Crystal record: TaWCrP3 (P3m1)

This crystal was derived from TaWMoP3 (P3m1; itself made from MoP by substitution) by replacing Mo by Cr.

How was it computed?
We optimised the atoms and lattice with plane-wave LDA in VASP, keeping the symmetry. For comparison we relaxed it with the machine-learned potential MACE-MPA-0.

Computing times, on virtual CPUs of a shared server
Method | k-points | One run
LDA (VASP) | 14×14×4 | 5.7 min on 1 CPU
r2SCAN (VASP) | 14×14×4 | 13 min on 1 CPU
MACE-MPA-0 | n/a | under 1 s on 1 CPU
One run is the wall time to compute the 6-atom cell from scratch, at fixed geometry with those k-points, plus any analysis of its bands, orbitals and charges, which differs between methods.

The density of states is a broadened average over interpolated bands, and can be 20% or more from the value at the Fermi level itself. The properties listed below are for a state with no moment on Cr. The formation energy's elemental references include orthorhombic P.

Where are the atoms?
The crystal is trigonal (P3m1). Its primitive cell in JSON:
{"lattice_angstrom": [[0.0, 1.59, -2.7539], [0.0, 1.59, 2.7539], [9.4042, 0.0, 0.0]], "species": ["P", "P", "P", "Cr", "Ta", "W"], "fractional": [[0.3333, 0.6667, 0.8397], [0.3333, 0.6667, 0.4789], [0.3333, 0.6667, 0.1817], [0.0, 0.0, 0.3297], [0.0, 0.0, 0.6594], [0.0, 0.0, 0.0106]]}

What is known of its stability?
At 0 K, MACE-MPA-0 finds no imaginary vibration in a supercell of 24 atoms.

What does the calculation predict?
Property | LDA | MACE-MPA-0
Formation energy (eV/atom) | −0.693 | −0.577
Volume per atom (Å³) | 13.73 | 14.03
Bulk modulus (GPa) | n/a | 203
Density of states at E_F (states/eV per atom) | 0.57 | n/a

It has no band gap in LDA, and the states at the Fermi level are mainly Cr d and Ta d.